Relaxed structures: Sc2Zr2Ag

In Sc2Zr2Ag, every Ag atom was replaced by Cu, Cd or Au. Each began in the structure of Sc2Zr2Ag, and the atoms and the lattice relaxed within its symmetry.

Sc2Zr2Ag (I4/mmm), relaxed in rev-vdW-DF2 (VASP):
{"group": "I4/mmm", "cell": {"a": 3.198, "c": 21.097}, "sites": [["Ag", "2a", 0, 0, 0], ["Sc", "4e", 0, 0, 0.4085], ["Zr", "4e", 0, 0, 0.1969]]}

Sc2Zr2Cu (I4/mmm), relaxed in PBEsol (our DFT code):
{"group": "I4/mmm", "cell": {"a": 3.136, "c": 20.462}, "sites": [["Cu", "2a", 0, 0, 0], ["Sc", "4e", 0, 0, 0.4181], ["Zr", "4e", 0, 0, 0.1954]]}

Sc2Zr2Cu (I4/mmm), relaxed in rev-vdW-DF2 (VASP):
{"group": "I4/mmm", "cell": {"a": 3.158, "c": 20.55}, "sites": [["Cu", "2a", 0, 0, 0], ["Sc", "4e", 0, 0, 0.4173], ["Zr", "4e", 0, 0, 0.1952]]}

Sc2Zr2Cd (I4/mmm), relaxed in PBEsol (our DFT code):
{"group": "I4/mmm", "cell": {"a": 3.191, "c": 21.504}, "sites": [["Cd", "2a", 0, 0, 0], ["Sc", "4e", 0, 0, 0.4035], ["Zr", "4e", 0, 0, 0.1982]]}

Sc2Zr2Cd (I4/mmm), relaxed in rev-vdW-DF2 (VASP):
{"group": "I4/mmm", "cell": {"a": 3.214, "c": 21.59}, "sites": [["Cd", "2a", 0, 0, 0], ["Sc", "4e", 0, 0, 0.4033], ["Zr", "4e", 0, 0, 0.1981]]}

Sc2Zr2Au (I4/mmm), relaxed in PBEsol (our DFT code):
{"group": "I4/mmm", "cell": {"a": 3.215, "c": 20.329}, "sites": [["Au", "2a", 0, 0, 0], ["Sc", "4e", 0, 0, 0.4116], ["Zr", "4e", 0, 0, 0.1965]]}

Sc2Zr2Au (I4/mmm), relaxed in rev-vdW-DF2 (VASP):
{"group": "I4/mmm", "cell": {"a": 3.242, "c": 20.317}, "sites": [["Au", "2a", 0, 0, 0], ["Sc", "4e", 0, 0, 0.4113], ["Zr", "4e", 0, 0, 0.1962]]}

Sc2Zr2Cu (I4/mmm), held on the lattice of Sc2Zr2Ag, relaxed in r2SCAN (our DFT code):
{"group": "I4/mmm", "cell": {"a": 3.216, "c": 21.374}, "sites": [["Cu", "2a", 0, 0, 0], ["Sc", "4e", 0, 0, 0.421], ["Zr", "4e", 0, 0, 0.1964]]}

Sc2Zr2Cu (I4/mmm), held on the lattice of Sc2Zr2Ag, relaxed in PBEsol (our DFT code):
{"group": "I4/mmm", "cell": {"a": 3.175, "c": 21.029}, "sites": [["Cu", "2a", 0, 0, 0], ["Sc", "4e", 0, 0, 0.4188], ["Zr", "4e", 0, 0, 0.1959]]}

Sc2Zr2Cu (I4/mmm), held on the lattice of Sc2Zr2Ag, relaxed in rev-vdW-DF2 (VASP):
{"group": "I4/mmm", "cell": {"a": 3.198, "c": 21.098}, "sites": [["Cu", "2a", 0, 0, 0], ["Sc", "4e", 0, 0, 0.4177], ["Zr", "4e", 0, 0, 0.1956]]}
